Relaxed structures: Pt2GeSi

One point defect at a time was put into Pt2GeSi: Si-on-Ge antisite; Si-on-Pt antisite (next to 2 Ge and 4 Si); Ge-on-Pt antisite (next to 2 Ge and 4 Si). The perfect cell has 32 atoms. Its lattice was held, and the atoms relaxed.

Pt2GeSi (Pmma), relaxed in PBEsol (VASP):
{"group": "Pmma", "cell": {"a": 4.898, "b": 4.902, "c": 5.008}, "sites": [["Ge", "2e", 0.25, 0, 0.3339], ["Pt", "2e", 0.25, 0, 0.8287], ["Pt", "2f", 0.25, 0.5, 0.1761], ["Si", "2f", 0.25, 0.5, 0.6722]]}

A neutral Si-on-Ge antisite in Pt2GeSi (Pmma), 32-atom cell, relaxed in PBEsol (VASP):
32
Lattice="4.9016 4.8983 5.0085 -4.9016 4.8983 -5.0085 -4.9016 -4.8983 5.0085" pbc="T T T"
Ge -4.902 3.674 -1.672
Si -2.442 6.123 -1.645
Pt -2.454 3.667 -0.88
Pt -4.902 1.225 -0.83
Pt -7.296 1.225 0.901
Pt -2.507 1.225 0.901
Pt -4.902 3.616 0.874
Pt 0 3.675 0.853
Pt -2.45 6.123 0.874
Pt 0 8.571 0.853
Si -7.354 -1.227 1.645
Si -2.449 -1.227 1.645
Si -2.449 3.676 1.645
Si -4.902 1.225 1.664
Ge 0 1.225 1.666
Ge 0 6.123 1.669
Ge -4.902 -1.223 3.335
Ge -4.902 3.672 3.335
Ge 0 3.674 3.337
Si -2.459 1.225 3.363
Si -2.447 6.123 3.366
Si 2.448 6.123 3.366
Pt -2.448 -1.231 4.128
Pt -4.902 1.225 4.088
Pt -2.448 3.68 4.128
Pt 2.448 3.68 4.128
Pt -4.902 -3.674 4.154
Pt 0 1.225 4.153
Pt -2.452 1.225 5.883
Pt 0 3.732 5.882
Si -2.453 -1.222 6.653
Ge 0 1.225 6.673

A neutral Si-on-Pt antisite (next to 2 Ge and 4 Si) in Pt2GeSi (Pmma), 32-atom cell, relaxed in PBEsol (VASP):
32
Lattice="4.9016 4.8983 5.0085 -4.9016 4.8983 -5.0085 -4.9016 -4.8983 5.0085" pbc="T T T"
Ge -4.917 3.674 -1.666
Si -2.451 6.112 -1.611
Pt -2.451 3.674 -0.908
Pt -4.915 1.24 -0.838
Pt -7.352 1.218 0.89
Pt -2.451 1.316 0.929
Pt -4.887 3.674 0.869
Pt -0.015 3.674 0.869
Pt -2.451 6.032 0.929
Pt 0.076 8.572 0.886
Si -2.451 -1.225 1.463
Si -7.352 -1.225 1.672
Ge -4.898 1.219 1.684
Ge -0.004 1.219 1.684
Si -2.451 3.674 1.685
Ge -0.004 6.129 1.684
Ge -4.886 -1.225 3.343
Si -2.451 1.217 3.378
Ge -4.905 3.674 3.361
Ge 0.003 3.674 3.361
Si -2.451 6.131 3.378
Si 2.451 6.134 3.398
Si 2.451 3.674 3.962
Pt -2.451 -1.225 4.086
Pt -2.451 3.674 4.112
Pt -4.888 -3.658 4.17
Pt -4.888 1.209 4.17
Pt -0.014 1.209 4.17
Pt -2.451 1.232 5.899
Pt -0.076 3.674 5.894
Si -2.451 -1.225 6.537
Ge 0.004 1.23 6.693

A neutral Ge-on-Pt antisite (next to 2 Ge and 4 Si) in Pt2GeSi (Pmma), 32-atom cell, relaxed in PBEsol (VASP):
32
Lattice="4.9016 4.8983 5.0085 -4.9016 4.8983 -5.0085 -4.9016 -4.8983 5.0085" pbc="T T T"
Ge -4.919 3.674 -1.664
Si -2.451 6.031 -1.637
Pt -4.898 1.228 -0.851
Pt -2.451 3.674 -0.891
Pt -7.352 1.224 0.88
Pt -2.451 1.297 0.922
Pt -4.898 3.674 0.859
Pt -0.004 3.674 0.859
Pt -2.451 6.05 0.922
Pt 0.06 8.572 0.881
Si -2.451 -1.225 1.573
Si -7.352 -1.225 1.66
Ge -4.896 1.218 1.672
Ge -0.006 1.218 1.672
Si -2.451 3.674 1.671
Ge -0.006 6.129 1.672
Ge -4.884 -1.225 3.344
Ge -4.841 3.674 3.34
Ge -0.06 3.674 3.34
Si -2.451 1.214 3.379
Si -2.451 6.134 3.379
Si 2.451 6.215 3.371
Pt -2.451 -1.225 4.104
Pt -2.451 3.674 4.122
Ge 2.451 3.674 4.078
Pt -4.905 -3.671 4.158
Pt -4.905 1.221 4.158
Pt 0.003 1.221 4.158
Pt -2.451 1.225 5.889
Pt -0.06 3.674 5.89
Si -2.451 -1.225 6.544
Ge 0.006 1.231 6.681
